Trigonal ZrTiTaN3 from first principles

This crystal was built from ZrTiNbN3 (P3m1; itself made from TiN by substitution) by replacing Nb by Ta, then rearranging the Ti and Ta atoms into a pattern of space group P-3m1.

How was it computed?
The geometry is from PBEsol (Quantum ESPRESSO, 50 Ry cutoff) under symmetry constraints. Values from the machine-learned potential PET-MAD-S 1.6 follow a separate relaxation.

Computing times, on virtual CPUs of a shared server
Method | k-points | One run
PBEsol (Quantum ESPRESSO) | 12×12×2 | 5.9 min on 8 CPUs
r2SCAN (VASP) | 12×12×2 | not given
PET-MAD-S 1.6 | n/a | under 1 s on 1 CPU
One run is the wall time to compute the 12-atom cell from scratch, at fixed geometry with those k-points, plus any analysis of its bands, orbitals and charges, which differs between methods.

The density of states is a broadened average over interpolated bands, and can be 20% or more from the value at the Fermi level itself.

What does the calculation predict?
Method | Formation energy (eV/atom) | Volume per atom (Å³) | Bulk modulus (GPa) | Density of states within 0.4 eV of E_F (states/eV per atom)
PBEsol | −1.671 | 10.50 | n/a | 0.39
PET-MAD-S 1.6 | −1.645 | 10.77 | 238 | n/a

It has no band gap in PBEsol, and the states at the Fermi level are mainly Ti d, Ta d and Zr d.

What is known of its stability?
At 0 K, PET-MAD-S 1.6 finds it unstable, with imaginary vibration in a supercell of 48 atoms (down to 204i cm⁻¹).

Where are the atoms?
data_ZrTiTaN3
_symmetry_space_group_name_H-M 'P-3m1'
_symmetry_Int_Tables_number 164
_cell_length_a 3.094
_cell_length_b 3.094
_cell_length_c 15.196
_cell_angle_alpha 90
_cell_angle_beta 90
_cell_angle_gamma 120
loop_
_atom_site_label
_atom_site_fract_x
_atom_site_fract_y
_atom_site_fract_z
N1 0.3333 0.6667 0.0911
N2 0.6667 0.3333 0.4106
N3 0 0 0.2551
Ti1 0.3333 0.6667 0.3332
Ta1 0.6667 0.3333 0.1729
Zr1 0 0 0.5
Zr2 0 0 0